Relaxed structures: Sc5SeS5

In Sc5SeS5, one Sc atom in 15 (site 2 of 3) was replaced by Al or Hf. All runs used one cell of 33 atoms, in which the atoms and the lattice relaxed.

Sc5SeS5 (P-1), relaxed in r2SCAN:
{"group": "P-1", "cell": {"a": 5.245, "b": 6.4, "c": 7.417, "alpha": 106.55, "beta": 90.0, "gamma": 114.15}, "sites": [["S", "1f", 0.5, 0, 0.5], ["S", "2i", 0.1653, 0.3304, 0.3317], ["S", "2i", 0.1721, 0.3444, 0.8411], ["Sc", "1a", 0, 0, 0], ["Sc", "2i", 0.3312, 0.6627, 0.6529], ["Sc", "2i", 0.3366, 0.6731, 0.1812], ["Se", "1d", 0.5, 0, 0]]}

Sc5SeS5 (P-1), relaxed in PBEsol:
{"group": "P-1", "cell": {"a": 5.185, "b": 6.313, "c": 7.317, "alpha": 106.48, "beta": 90.01, "gamma": 114.18}, "sites": [["S", "1f", 0.5, 0, 0.5], ["S", "2i", 0.1628, 0.3252, 0.3336], ["S", "2i", 0.1708, 0.3416, 0.8384], ["Sc", "1a", 0, 0, 0], ["Sc", "2i", 0.3307, 0.6617, 0.6534], ["Sc", "2i", 0.3348, 0.6695, 0.1806], ["Se", "1d", 0.5, 0, 0]]}

Sc5SeS5 (P-1), relaxed in HSE06:
{"group": "P-1", "cell": {"a": 5.226, "b": 6.377, "c": 7.389, "alpha": 106.55, "beta": 90.01, "gamma": 114.14}, "sites": [["S", "1f", 0.5, 0, 0.5], ["S", "2i", 0.1651, 0.33, 0.3317], ["S", "2i", 0.1722, 0.3445, 0.8408], ["Sc", "1a", 0, 0, 0], ["Sc", "2i", 0.3314, 0.6631, 0.653], ["Sc", "2i", 0.3368, 0.6736, 0.1806], ["Se", "1d", 0.5, 0, 0]]}

Al substituting for Sc (site 2 of 3) in Sc5SeS5 (P-1), 1 in 15, relaxed in r2SCAN:
33
Lattice="3.5235 -2.6248 7.0304 -2.3127 5.2305 7.0266 -5.8266 -7.8482 0.0084" pbc="T T T"
Sc -0.007 -0.02 0.02
Sc -2.328 -2.619 1.281
S -4.608 -7.843 2.424
Sc -4.669 -5.187 2.411
S -1.154 -2.632 3.525
Al -3.448 -7.842 4.503
Sc -3.469 -2.608 4.593
S -3.498 -5.348 4.706
S -3.466 -0.002 4.69
Sc -5.823 -5.226 5.774
Sc 0.011 -2.638 5.779
S 0.072 -5.244 5.915
S -5.777 -2.614 5.914
S 0.175 -0.008 5.882
Se -2.369 -7.859 6.926
Se -2.305 -2.616 7.027
Sc -2.315 0.003 7.039
Se -2.318 2.611 7.024
Sc -2.275 -5.226 7.087
S -4.684 -5.235 8.163
S 1.156 -2.626 8.176
S -4.683 -0.004 8.159
Sc -4.623 -2.62 8.266
Sc 1.18 -0.008 8.316
S -1.156 -5.24 9.389
S -1.162 -0.017 9.373
Sc -1.17 2.578 9.445
Sc -1.127 -2.644 9.451
S -3.453 -7.846 10.546
S -3.538 -2.618 10.588
Sc 0.058 -0.017 11.617
S 0.028 2.719 11.739
Sc -2.257 -2.62 12.816

Al substituting for Sc (site 2 of 3) in Sc5SeS5 (P-1), 1 in 15, relaxed in PBEsol:
33
Lattice="3.4772 -2.5969 6.9419 -2.2784 5.1736 6.9356 -5.745 -7.7627 0.0066" pbc="T T T"
Sc -0.005 -0.019 0.021
Sc -2.315 -2.591 1.26
S -4.581 -7.758 2.386
Sc -4.598 -5.134 2.367
S -1.136 -2.603 3.481
Al -3.408 -7.758 4.445
Sc -3.425 -2.58 4.539
S -3.422 -5.28 4.636
S -3.376 -0.002 4.615
Sc -5.726 -5.162 5.707
Sc 0.028 -2.617 5.714
S 0.062 -5.19 5.82
S -5.705 -2.583 5.814
S 0.173 -0.008 5.793
Se -2.336 -7.773 6.827
Se -2.27 -2.587 6.938
Sc -2.278 0.001 6.944
Se -2.287 2.581 6.934
Sc -2.244 -5.168 6.991
S -4.605 -5.178 8.078
S 1.152 -2.599 8.092
S -4.599 -0.004 8.077
Sc -4.573 -2.591 8.154
Sc 1.15 -0.009 8.212
S -1.169 -5.183 9.282
Sc -1.108 -2.613 9.332
S -1.177 -0.019 9.266
Sc -1.143 2.549 9.32
S -3.398 -7.76 10.413
S -3.473 -2.589 10.451
Sc 0.055 -0.018 11.471
S 0.058 2.681 11.582
Sc -2.196 -2.593 12.658

Al substituting for Sc (site 2 of 3) in Sc5SeS5 (P-1), 1 in 15, relaxed in HSE06:
33
Lattice="3.5078 -2.6209 7.0089 -2.3111 5.2103 7.0048 -5.8068 -7.8223 0.0168" pbc="T T T"
Sc -0.009 -0.027 0.016
Sc -2.317 -2.613 1.275
S -4.593 -7.816 2.411
Sc -4.656 -5.165 2.407
S -1.152 -2.622 3.518
Al -3.436 -7.815 4.494
Sc -3.459 -2.601 4.577
S -3.497 -5.323 4.702
S -3.457 -0.004 4.682
Sc -5.814 -5.218 5.77
Sc 0.005 -2.629 5.769
S 0.067 -5.234 5.899
S -5.762 -2.606 5.901
S 0.17 -0.012 5.871
Se -2.374 -7.839 6.9
Se -2.304 -2.61 7.008
Sc -2.309 0.001 7.027
Se -2.317 2.597 7.006
Sc -2.261 -5.21 7.082
S -4.677 -5.221 8.147
S -4.676 -0.009 8.142
Sc -4.61 -2.613 8.242
S 1.148 -2.622 8.154
Sc 1.168 -0.014 8.29
S -1.159 -5.229 9.367
Sc -1.125 -2.653 9.42
S -1.166 -0.023 9.352
Sc -1.184 2.57 9.415
S -3.447 -7.828 10.523
S -3.516 -2.614 10.553
Sc 0.053 -0.023 11.589
S 0.015 2.695 11.706
Sc -2.259 -2.618 12.784

Hf substituting for Sc (site 2 of 3) in Sc5SeS5 (P-1), 1 in 15, relaxed in r2SCAN:
33
Lattice="3.5283 -2.6192 7.0427 -2.3021 5.24 7.0398 -5.8285 -7.8578 -0.0045" pbc="T T T"
Sc -2.325 -2.618 1.273
S -4.704 -7.86 2.353
Sc -4.648 -5.266 2.467
S -1.152 -2.618 3.518
S -1.151 2.619 3.52
Hf -3.466 -7.853 4.569
Sc -3.472 -2.623 4.597
S -3.434 -5.254 4.696
S -3.465 0.002 4.701
Sc -5.801 -5.244 5.755
Sc 0.032 -2.61 5.752
S 0.071 -5.235 5.917
S -5.754 -2.621 5.92
S 0.088 0.001 5.899
Se -2.304 -7.856 7.048
Sc -2.297 -5.238 7.027
Se -2.306 -2.621 7.04
Sc -2.289 -0.003 7.026
Se -2.301 2.619 7.039
Sc -8.107 -2.616 7.054
S -4.673 0.002 8.149
S -4.671 -5.24 8.153
S 1.146 -2.617 8.152
Sc -4.648 -2.618 8.341
Sc 1.202 0 8.323
S -1.143 -5.243 9.374
S -1.146 0.007 9.372
Sc -1.161 -2.615 9.494
Sc -1.124 2.641 9.493
S -3.471 -2.617 10.563
Sc 0.056 0.006 11.634
S 0.095 2.64 11.748
Sc -2.297 -2.62 12.795

Hf substituting for Sc (site 2 of 3) in Sc5SeS5 (P-1), 1 in 15, relaxed in PBEsol:
33
Lattice="3.4834 -2.5903 6.9526 -2.268 5.1807 6.9467 -5.747 -7.7678 -0.0069" pbc="T T T"
Sc -2.311 -2.588 1.252
S -4.672 -7.77 2.333
Sc -4.576 -5.201 2.427
S -1.133 -2.586 3.471
S -1.135 2.588 3.472
Hf -3.429 -7.766 4.525
Sc -3.426 -2.594 4.538
S -3.347 -5.189 4.617
S -3.382 0.002 4.627
Sc -5.694 -5.186 5.679
Sc 0.055 -2.579 5.68
S 0.065 -5.176 5.823
S -5.682 -2.591 5.823
S 0.068 0.001 5.805
Sc -2.262 -5.18 6.936
Se -2.271 -2.591 6.948
Sc -2.253 -0.002 6.937
Se -2.264 2.591 6.946
Se -2.263 -7.766 6.962
Sc -7.999 -2.584 6.952
S -4.593 -5.179 8.062
S 1.144 -2.588 8.065
S -4.594 0.001 8.058
Sc -4.6 -2.588 8.222
Sc 1.17 0 8.205
S -1.156 -5.184 9.265
S -1.159 0.006 9.264
Sc -1.126 -2.587 9.363
Sc -1.099 2.607 9.367
S -3.413 -2.588 10.422
Sc 0.055 0.009 11.484
S 0.135 2.604 11.579
Sc -2.239 -2.59 12.635

Hf substituting for Sc (site 2 of 3) in Sc5SeS5 (P-1), 1 in 15, relaxed in HSE06:
33
Lattice="3.5147 -2.6087 7.0152 -2.294 5.2242 7.0147 -5.8084 -7.8327 -0.0057" pbc="T T T"
Sc -2.312 -2.611 1.259
S -4.702 -7.836 2.335
Sc -4.626 -5.265 2.468
S -1.15 -2.606 3.505
S -1.147 2.608 3.507
Hf -3.45 -7.825 4.547
Sc -3.463 -2.608 4.581
S -3.42 -5.227 4.68
S -3.451 0.003 4.685
Sc -5.786 -5.23 5.74
Sc 0.031 -2.594 5.73
S 0.068 -5.215 5.888
S -5.729 -2.613 5.899
S 0.084 0.003 5.879
Se -2.296 -7.827 7.029
Sc -2.29 -5.22 6.991
Sc -8.073 -2.604 7.023
Se -2.301 -2.612 7.015
Sc -2.279 -0.005 6.995
Se -2.293 2.612 7.015
S -4.653 -5.222 8.124
S 1.136 -2.607 8.118
S -4.66 0.004 8.116
Sc -4.633 -2.606 8.324
Sc 1.199 0.002 8.287
S -1.139 -5.228 9.333
S -1.143 0.014 9.335
Sc -1.165 -2.602 9.462
Sc -1.117 2.644 9.46
S -3.451 -2.605 10.52
Sc 0.052 0.003 11.595
S 0.099 2.625 11.706
Sc -2.303 -2.611 12.741
